Relaxed structures: LuCoMnSi2

One point defect at a time was put into LuCoMnSi2: Co vacancy; Lu-on-Co antisite; Co-on-Lu antisite. The perfect cell has 25 atoms. Its lattice was held, and the atoms relaxed.

LuCoMnSi2 (I-4m2), spin-polarized, relaxed in PBE:
{"group": "I-4m2", "cell": {"a": 3.862, "c": 9.893}, "sites": [["Co", "2d", 0, 0.5, 0.75], ["Lu", "2a", 0, 0, 0], ["Mn", "2c", 0, 0.5, 0.25], ["Si", "4e", 0, 0, 0.3775]]}

A neutral Co vacancy in LuCoMnSi2 (I-4m2), 25-atom cell, spin-polarized, relaxed in PBE:
{"group": "I-4", "cell": {"a": 8.635, "c": 9.893}, "sites": [["Co", "8g", 0.1045, 0.201, 0.2497], ["Lu", "2b", 0, 0, 0.5], ["Lu", "8g", 0.1012, 0.7013, 0.9998], ["Mn", "2c", 0, 0.5, 0.25], ["Mn", "8g", 0.1015, 0.196, 0.7497], ["Si", "4e", 0, 0, 0.1216], ["Si", "8g", 0.0963, 0.6928, 0.627], ["Si", "8g", 0.0976, 0.6998, 0.3811]]}

A neutral Lu-on-Co antisite in LuCoMnSi2 (I-4m2), 25-atom cell, spin-polarized, relaxed in PBE (doubtful):
{"group": "I-4", "cell": {"a": 8.635, "c": 9.893}, "sites": [["Co", "8g", 0.1062, 0.1938, 0.2473], ["Lu", "2b", 0, 0, 0.5], ["Lu", "2d", 0, 0.5, 0.75], ["Lu", "8g", 0.0948, 0.7003, 0.0121], ["Mn", "2c", 0, 0.5, 0.25], ["Mn", "8g", 0.096, 0.2042, 0.7563], ["Si", "4e", 0, 0, 0.1213], ["Si", "8g", 0.0983, 0.7036, 0.3643], ["Si", "8g", 0.1067, 0.7198, 0.6021]]}

A neutral Co-on-Lu antisite in LuCoMnSi2 (I-4m2), 25-atom cell, spin-polarized, relaxed in PBE (doubtful):
25
Lattice="-5.7928 -1.9309 -4.9466 -5.7928 -1.9309 4.9466 -1.9309 5.7928 4.9466" pbc="T T T"
Mn -7.75 -1.933 -2.471
Co -5.842 0.017 -2.435
Si -5.828 -1.926 -1.198
Lu -7.788 0.002 -0.014
Lu -3.918 0.011 0.021
Si -9.749 -1.984 1.183
Si -5.85 -1.928 1.193
Si -1.958 1.918 1.223
Si -9.666 1.953 1.189
Si -5.876 1.966 1.218
Co -7.801 -1.93 2.425
Mn -9.695 -0.017 2.46
Mn -5.858 -0.01 2.477
Co -7.783 1.915 2.515
Co -3.922 1.934 2.475
Mn -5.835 3.865 2.5
Si -11.634 0.04 3.749
Si -3.911 -0.047 3.72
Si -3.887 3.901 3.749
Si -7.756 -0.05 3.763
Co -12.522 1.915 4.914
Lu -9.669 1.913 4.938
Lu -5.826 1.93 4.943
Mn -7.772 1.954 7.428
Co -5.831 3.851 7.358
